Relaxed structures: Ta2Au2C

In Ta2Au2C, every Au atom was replaced by Cu, Zn or Ag. Each began in the structure of Ta2Au2C, and the atoms and the lattice relaxed within its symmetry.

Ta2Au2C (R-3m), relaxed in BEEF-vdW (VASP):
{"group": "R-3m", "cell": {"a": 3.139, "c": 27.81}, "sites": [["Au", "6c", 0, 0, 0.1242], ["C", "3a", 0, 0, 0], ["Ta", "6c", 0, 0, 0.3775]]}

Ta2Au2C (R-3m), relaxed in r2SCAN+SOC (our DFT code):
{"group": "R-3m", "cell": {"a": 3.126, "c": 27.129}, "sites": [["Au", "6c", 0, 0, 0.1252], ["C", "3a", 0, 0, 0], ["Ta", "6c", 0, 0, 0.3785]]}

Ta2Cu2C (R-3m), relaxed in PBEsol (our DFT code):
{"group": "R-3m", "cell": {"a": 3.056, "c": 24.745}, "sites": [["C", "3a", 0, 0, 0], ["Cu", "6c", 0, 0, 0.1324], ["Ta", "6c", 0, 0, 0.3835]]}

Ta2Cu2C (R-3m), relaxed in BEEF-vdW (VASP):
{"group": "R-3m", "cell": {"a": 3.086, "c": 25.482}, "sites": [["C", "3a", 0, 0, 0], ["Cu", "6c", 0, 0, 0.1313], ["Ta", "6c", 0, 0, 0.3824]]}

Ta2Cu2C (R-3m), relaxed in r2SCAN+SOC (our DFT code):
{"group": "R-3m", "cell": {"a": 3.069, "c": 24.87}, "sites": [["C", "3a", 0, 0, 0], ["Cu", "6c", 0, 0, 0.1326], ["Ta", "6c", 0, 0, 0.3834]]}

Ta2Zn2C (R-3m), relaxed in PBEsol (our DFT code) (doubtful: two programs disagree under PBEsol):
{"group": "R-3m", "cell": {"a": 3.02, "c": 27.171}, "sites": [["C", "3a", 0, 0, 0], ["Ta", "6c", 0, 0, 0.3796], ["Zn", "6c", 0, 0, 0.1284]]}

Ta2Zn2C (R-3m), relaxed in BEEF-vdW (VASP):
{"group": "R-3m", "cell": {"a": 3.058, "c": 27.936}, "sites": [["C", "3a", 0, 0, 0], ["Ta", "6c", 0, 0, 0.3786], ["Zn", "6c", 0, 0, 0.1266]]}

Ta2Zn2C (R-3m), relaxed in r2SCAN+SOC (our DFT code):
{"group": "R-3m", "cell": {"a": 3.028, "c": 27.448}, "sites": [["C", "3a", 0, 0, 0], ["Ta", "6c", 0, 0, 0.3795], ["Zn", "6c", 0, 0, 0.1282]]}

Ta2Ag2C (R-3m), relaxed in PBEsol (our DFT code):
{"group": "R-3m", "cell": {"a": 3.053, "c": 28.052}, "sites": [["Ag", "6c", 0, 0, 0.1265], ["C", "3a", 0, 0, 0], ["Ta", "6c", 0, 0, 0.3773]]}

Ta2Ag2C (R-3m), relaxed in BEEF-vdW (VASP):
{"group": "R-3m", "cell": {"a": 3.091, "c": 28.952}, "sites": [["Ag", "6c", 0, 0, 0.1255], ["C", "3a", 0, 0, 0], ["Ta", "6c", 0, 0, 0.3762]]}

Ta2Ag2C (R-3m), relaxed in r2SCAN+SOC (our DFT code):
{"group": "R-3m", "cell": {"a": 3.07, "c": 28.365}, "sites": [["Ag", "6c", 0, 0, 0.1264], ["C", "3a", 0, 0, 0], ["Ta", "6c", 0, 0, 0.3769]]}

Ta2Ag2C (R-3m), relaxed in HSE06 (our DFT code):
{"group": "R-3m", "cell": {"a": 3.069, "c": 28.65}, "sites": [["Ag", "6c", 0, 0, 0.1259], ["C", "3a", 0, 0, 0], ["Ta", "6c", 0, 0, 0.3762]]}

Ta2Zn2C (R-3m), held on the lattice of Ta2Au2C, relaxed in r2SCAN (our DFT code):
{"group": "R-3m", "cell": {"a": 3.13, "c": 27.181}, "sites": [["C", "3a", 0, 0, 0], ["Ta", "6c", 0, 0, 0.3787], ["Zn", "6c", 0, 0, 0.1273]]}

Ta2Zn2C (R-3m), held on the lattice of Ta2Au2C, relaxed in PBEsol (our DFT code):
{"group": "R-3m", "cell": {"a": 3.098, "c": 27.157}, "sites": [["C", "3a", 0, 0, 0], ["Ta", "6c", 0, 0, 0.3787], ["Zn", "6c", 0, 0, 0.1273]]}

Ta2Zn2C (R-3m), held on the lattice of Ta2Au2C, relaxed in BEEF-vdW (VASP):
{"group": "R-3m", "cell": {"a": 3.139, "c": 27.812}, "sites": [["C", "3a", 0, 0, 0], ["Ta", "6c", 0, 0, 0.3777], ["Zn", "6c", 0, 0, 0.1255]]}

Ta2Zn2C (R-3m), held on the lattice of Ta2Au2C, relaxed in r2SCAN+SOC (our DFT code):
{"group": "R-3m", "cell": {"a": 3.126, "c": 27.128}, "sites": [["C", "3a", 0, 0, 0], ["Ta", "6c", 0, 0, 0.3788], ["Zn", "6c", 0, 0, 0.1275]]}
